Relaxed structures: W2Mo3AlN6

One point defect at a time was put into W2Mo3AlN6: W-on-Al antisite; Mo vacancy (site 3 of 3). The perfect cell has 48 atoms. Its lattice was held, and the atoms relaxed.

W2Mo3AlN6 (P3m1), relaxed in r2SCAN:
{"group": "P3m1", "cell": {"a": 2.958, "c": 18.235}, "sites": [["Al", "1b", "1/3", "2/3", 0.2099], ["Mo", "1b", "1/3", "2/3", 0.5455], ["Mo", "1c", "2/3", "1/3", 0.3774], ["Mo", "1c", "2/3", "1/3", 0.7167], ["N", "1b", "1/3", "2/3", 0.3132], ["N", "1b", "1/3", "2/3", 0.6538], ["N", "1b", "1/3", "2/3", 0.9959], ["N", "1c", "2/3", "1/3", 0.1751], ["N", "1c", "2/3", "1/3", 0.4845], ["N", "1c", "2/3", "1/3", 0.826], ["W", "1b", "1/3", "2/3", 0.8893], ["W", "1c", "2/3", "1/3", 0.0628]]}

W2Mo3AlN6 (P3m1), relaxed in PBEsol:
{"group": "P3m1", "cell": {"a": 2.942, "c": 18.2}, "sites": [["Al", "1c", "2/3", "1/3", 0.7897], ["Mo", "1a", 0, 0, 0.2834], ["Mo", "1a", 0, 0, 0.622], ["Mo", "1c", "2/3", "1/3", 0.4542], ["N", "1a", 0, 0, 0.1744], ["N", "1a", 0, 0, 0.5148], ["N", "1a", 0, 0, 0.8263], ["N", "1c", "2/3", "1/3", 0.004], ["N", "1c", "2/3", "1/3", 0.3459], ["N", "1c", "2/3", "1/3", 0.6862], ["W", "1a", 0, 0, 0.9378], ["W", "1c", "2/3", "1/3", 0.111]]}

W2Mo3AlN6 (P3m1), relaxed in r2SCAN+SOC:
{"group": "P3m1", "cell": {"a": 2.959, "c": 18.229}, "sites": [["Al", "1b", "1/3", "2/3", 0.2099], ["Mo", "1b", "1/3", "2/3", 0.5455], ["Mo", "1c", "2/3", "1/3", 0.3773], ["Mo", "1c", "2/3", "1/3", 0.7166], ["N", "1b", "1/3", "2/3", 0.3132], ["N", "1b", "1/3", "2/3", 0.6538], ["N", "1b", "1/3", "2/3", 0.9959], ["N", "1c", "2/3", "1/3", 0.1751], ["N", "1c", "2/3", "1/3", 0.4845], ["N", "1c", "2/3", "1/3", 0.826], ["W", "1b", "1/3", "2/3", 0.8892], ["W", "1c", "2/3", "1/3", 0.0628]]}

A neutral W-on-Al antisite in W2Mo3AlN6 (P3m1), 48-atom cell, relaxed in r2SCAN:
{"group": "P3m1", "cell": {"a": 5.916, "c": 18.235}, "sites": [["Al", "3d", 0.5028, 0.0056, 0.7824], ["Mo", "1a", 0, 0, 0.454], ["Mo", "1c", "2/3", "1/3", 0.286], ["Mo", "1c", "2/3", "1/3", 0.6185], ["Mo", "3d", 0.0055, 0.5028, 0.4541], ["Mo", "3d", 0.1604, 0.3209, 0.6225], ["Mo", "3d", 0.166, 0.3319, 0.2826], ["N", "1a", 0, 0, 0.0033], ["N", "1a", 0, 0, 0.3462], ["N", "1a", 0, 0, 0.697], ["N", "1c", "2/3", "1/3", 0.1776], ["N", "1c", "2/3", "1/3", 0.5124], ["N", "1c", "2/3", "1/3", 0.8213], ["N", "3d", 0.0001, 0.5, 0.6829], ["N", "3d", 0.0043, 0.5022, 0.3461], ["N", "3d", 0.1645, 0.3289, 0.5152], ["N", "3d", 0.1669, 0.3337, 0.1736], ["N", "3d", 0.1823, 0.3646, 0.8244], ["N", "3d", 0.5072, 0.0145, 0.0046], ["W", "1a", 0, 0, 0.1113], ["W", "1a", 0, 0, 0.8204], ["W", "1c", "2/3", "1/3", 0.9351], ["W", "3d", 0.1701, 0.3401, 0.939], ["W", "3d", 0.5038, 0.0077, 0.1116]]}

A neutral W-on-Al antisite in W2Mo3AlN6 (P3m1), 48-atom cell, relaxed in PBEsol:
{"group": "P3m1", "cell": {"a": 5.884, "c": 18.2}, "sites": [["Al", "3d", 0.503, 0.0059, 0.7822], ["Mo", "1a", 0, 0, 0.4535], ["Mo", "1c", "2/3", "1/3", 0.2846], ["Mo", "1c", "2/3", "1/3", 0.6178], ["Mo", "3d", 0.0044, 0.5022, 0.4538], ["Mo", "3d", 0.1612, 0.3225, 0.6219], ["Mo", "3d", 0.1664, 0.3328, 0.2831], ["N", "1a", 0, 0, 0.0032], ["N", "1a", 0, 0, 0.3458], ["N", "1a", 0, 0, 0.6967], ["N", "1c", "2/3", "1/3", 0.1763], ["N", "1c", "2/3", "1/3", 0.5118], ["N", "1c", "2/3", "1/3", 0.823], ["N", "3d", 0.0005, 0.5002, 0.6824], ["N", "3d", 0.0011, 0.5006, 0.3459], ["N", "3d", 0.1648, 0.3297, 0.5146], ["N", "3d", 0.1666, 0.3332, 0.1745], ["N", "3d", 0.183, 0.366, 0.826], ["N", "3d", 0.5067, 0.0134, 0.0046], ["W", "1a", 0, 0, 0.1115], ["W", "1a", 0, 0, 0.8186], ["W", "1c", "2/3", "1/3", 0.9359], ["W", "3d", 0.1699, 0.3398, 0.9394], ["W", "3d", 0.5021, 0.0042, 0.1119]]}

A neutral W-on-Al antisite in W2Mo3AlN6 (P3m1), 48-atom cell, relaxed in r2SCAN+SOC:
{"group": "P3m1", "cell": {"a": 5.918, "c": 18.229}, "sites": [["Al", "3d", 0.5028, 0.0056, 0.7825], ["Mo", "1a", 0, 0, 0.4539], ["Mo", "1c", "2/3", "1/3", 0.286], ["Mo", "1c", "2/3", "1/3", 0.6186], ["Mo", "3d", 0.0053, 0.5027, 0.4541], ["Mo", "3d", 0.1604, 0.3209, 0.6225], ["Mo", "3d", 0.1661, 0.3322, 0.2827], ["N", "1a", 0, 0, 0.0033], ["N", "1a", 0, 0, 0.346], ["N", "1a", 0, 0, 0.697], ["N", "1c", "2/3", "1/3", 0.1775], ["N", "1c", "2/3", "1/3", 0.5125], ["N", "1c", "2/3", "1/3", 0.8212], ["N", "3d", 0.0001, 0.5001, 0.6829], ["N", "3d", 0.0044, 0.5022, 0.3461], ["N", "3d", 0.1644, 0.3289, 0.5151], ["N", "3d", 0.1669, 0.3338, 0.1737], ["N", "3d", 0.1822, 0.3643, 0.8243], ["N", "3d", 0.507, 0.0141, 0.0045], ["W", "1a", 0, 0, 0.1114], ["W", "1a", 0, 0, 0.8203], ["W", "1c", "2/3", "1/3", 0.9352], ["W", "3d", 0.1701, 0.3402, 0.939], ["W", "3d", 0.5035, 0.0071, 0.1117]]}

A neutral Mo vacancy (site 3 of 3) in W2Mo3AlN6 (P3m1), 48-atom cell, relaxed in r2SCAN:
{"group": "P3m1", "cell": {"a": 5.916, "c": 18.235}, "sites": [["Al", "1b", "1/3", "2/3", 0.7878], ["Al", "3d", 0.332, 0.166, 0.7892], ["Mo", "1a", 0, 0, 0.2807], ["Mo", "1b", "1/3", "2/3", 0.459], ["Mo", "3d", 0.0037, 0.5019, 0.286], ["Mo", "3d", 0.3372, 0.1686, 0.4535], ["Mo", "3d", 0.5134, 0.0267, 0.6278], ["N", "1a", 0, 0, 0.1706], ["N", "1a", 0, 0, 0.5066], ["N", "1a", 0, 0, 0.8238], ["N", "1b", "1/3", "2/3", 0.0032], ["N", "1b", "1/3", "2/3", 0.3499], ["N", "1b", "1/3", "2/3", 0.6826], ["N", "3d", 0.0004, 0.5002, 0.8232], ["N", "3d", 0.002, 0.501, 0.1751], ["N", "3d", 0.324, 0.162, 0.3463], ["N", "3d", 0.3327, 0.1663, 0.0033], ["N", "3d", 0.3417, 0.1708, 0.6849], ["N", "3d", 0.5051, 0.0101, 0.5194], ["W", "1a", 0, 0, 0.9364], ["W", "1b", "1/3", "2/3", 0.1101], ["W", "3d", 0.0006, 0.5003, 0.9368], ["W", "3d", 0.3386, 0.1693, 0.1102]]}

A neutral Mo vacancy (site 3 of 3) in W2Mo3AlN6 (P3m1), 48-atom cell, relaxed in PBEsol:
{"group": "P3m1", "cell": {"a": 5.884, "c": 18.2}, "sites": [["Al", "1c", "2/3", "1/3", 0.7892], ["Al", "3d", 0.1675, 0.3349, 0.788], ["Mo", "1b", "1/3", "2/3", 0.2814], ["Mo", "1c", "2/3", "1/3", 0.4599], ["Mo", "3d", 0.1654, 0.3308, 0.4535], ["Mo", "3d", 0.3151, 0.1575, 0.6266], ["Mo", "3d", 0.3367, 0.1684, 0.2857], ["N", "1b", "1/3", "2/3", 0.172], ["N", "1b", "1/3", "2/3", 0.508], ["N", "1b", "1/3", "2/3", 0.8248], ["N", "1c", "2/3", "1/3", 0.003], ["N", "1c", "2/3", "1/3", 0.35], ["N", "1c", "2/3", "1/3", 0.6845], ["N", "3d", 0.1621, 0.3243, 0.6831], ["N", "3d", 0.1666, 0.3332, 0.0032], ["N", "3d", 0.1702, 0.3404, 0.3462], ["N", "3d", 0.3211, 0.1606, 0.5187], ["N", "3d", 0.3321, 0.1661, 0.8245], ["N", "3d", 0.3352, 0.1676, 0.1754], ["W", "1b", "1/3", "2/3", 0.937], ["W", "1c", "2/3", "1/3", 0.1104], ["W", "3d", 0.1649, 0.3298, 0.1106], ["W", "3d", 0.3336, 0.1668, 0.9371]]}

A neutral Mo vacancy (site 3 of 3) in W2Mo3AlN6 (P3m1), 48-atom cell, relaxed in r2SCAN+SOC:
{"group": "P3m1", "cell": {"a": 5.918, "c": 18.229}, "sites": [["Al", "1b", "1/3", "2/3", 0.7877], ["Al", "3d", 0.332, 0.166, 0.7892], ["Mo", "1a", 0, 0, 0.2804], ["Mo", "1b", "1/3", "2/3", 0.4589], ["Mo", "3d", 0.0036, 0.5018, 0.2863], ["Mo", "3d", 0.3375, 0.1688, 0.4535], ["Mo", "3d", 0.5134, 0.0267, 0.6278], ["N", "1a", 0, 0, 0.1702], ["N", "1a", 0, 0, 0.5063], ["N", "1a", 0, 0, 0.8238], ["N", "1b", "1/3", "2/3", 0.0032], ["N", "1b", "1/3", "2/3", 0.35], ["N", "1b", "1/3", "2/3", 0.6825], ["N", "3d", 0.0005, 0.5002, 0.8231], ["N", "3d", 0.0024, 0.5012, 0.1753], ["N", "3d", 0.3228, 0.1614, 0.3462], ["N", "3d", 0.3324, 0.1662, 0.0033], ["N", "3d", 0.3414, 0.1707, 0.6848], ["N", "3d", 0.5049, 0.0098, 0.5195], ["W", "1a", 0, 0, 0.9364], ["W", "1b", "1/3", "2/3", 0.1103], ["W", "3d", 0.0007, 0.5003, 0.9368], ["W", "3d", 0.3396, 0.1698, 0.1103]]}
